Crystal record: NaRh3Mn2O8 (R3m)

The starting structure is that of LiRh3Fe2O8 (R3m), with Fe replaced by Mn, and Li replaced by Na.

Method
VASP relaxed the atoms and the lattice in PBE+U, with PBE PAW potentials (O, Na_pv, Mn_pv, Rh_pv), a 520 eV cutoff, Gaussian smearing of 0.05 eV, U = 3.9 eV on Mn d and 5×5×5 k-points along the computed cell's own vectors. r2SCAN was run once at that geometry, with no U, from the same starting spins. The spins are collinear and spin–orbit coupling is left out, so no moment has an orbital part. An atom's moment is the part within a sphere round it, so the atoms' moments needn't add up to the cell's. In a test, such moments on V to Ni lay typically 0.2 to 0.4 μB from measured ordered moments. In a test, a search of spin orders like the one below ended with antiparallel spins for three in four known antiferromagnets, and with parallel ones for seven in eight ferromagnets.

Computing times, on virtual CPUs of a shared server
Method | k-points | Work | Runs | Total CPU time
PBE+U (VASP) | 5×5×5 | 1 cell of 14 atoms, relaxed | 7 | 2.9 h
r2SCAN (VASP) | 5×5×5 | 1 cell of 14 atoms, fixed geometry | 1 | 26 min
A total includes any relaxation, mostly from another method's geometry, and further runs for band edges, spin states, other properties or references, whose cells and meshes can differ.

In a metal, r2SCAN tends to overstate moments. The PBE+U formation energy is against the pure elements, each relaxed by the same method but with no U on Mn. It includes the fitted corrections of Wang et al. (2021) that the Materials Project uses: −0.687 eV for each O and −1.668 eV for each Mn. In a test on known compounds, such values lay typically 0.05 eV per atom from measured enthalpies, and over 0.18 in one case of ten. It doesn't show whether the crystal is stable against other compounds.

Structure
The crystal is trigonal (R3m). Its 14-atom cell in POSCAR format:
NaRh3Mn2O8
1.0
3.1253 1.8044 4.9464
-3.1253 1.8044 4.9464
0 -3.6088 4.9464
O Na Mn Rh
8 1 2 3
Direct
0.3932 0.3932 0.3932
0.3957 0.3957 0.8171
0.8171 0.3957 0.3957
0.3957 0.8171 0.3957
0.8612 0.8612 0.8612
0.8611 0.8611 0.4154
0.4154 0.8611 0.8611
0.8611 0.4154 0.8611
0.2461 0.2461 0.2461
0.6248 0.6248 0.6248
0.0026 0.0026 0.0026
0.6234 0.6234 0.1292
0.1292 0.6234 0.6234
0.6234 0.1292 0.6234

Spin moments in μB, in the same order of atoms:
PBE+U: 0.01 −0.08 −0.08 −0.08 0.01 −0.06 −0.06 −0.06 0.00 3.91 4.56 −0.12 −0.12 −0.12
r2SCAN: 0.02 −0.04 −0.04 −0.04 0.02 −0.02 −0.02 −0.02 0.00 3.46 4.42 −0.03 −0.03 −0.03

Results
Net spin moment of the 14-atom cell: PBE+U gives 8.00 μB, r2SCAN gives 8.00 μB
Formation energy: PBE+U gives −1.565 eV/atom
Volume: PBE+U gives 11.95 Å³ per atom

In PBE+U the state given has parallel spins, and no gap or one of under 0.1 eV. Its spins started with sizes of 5 μB on Mn and 1 μB on Rh. The crystal was first relaxed from a start with parallel spins, and two other patterns of signs were then tried at that geometry. The first state is the one given. The nearest other had antiparallel spins that cancel, and lay 34 meV per atom of Mn above it. An order that wasn't tried may lie lower. The relaxation kept the symmetry of the atoms and their starting spins. Any distortions of under 0.02 Å were then averaged out.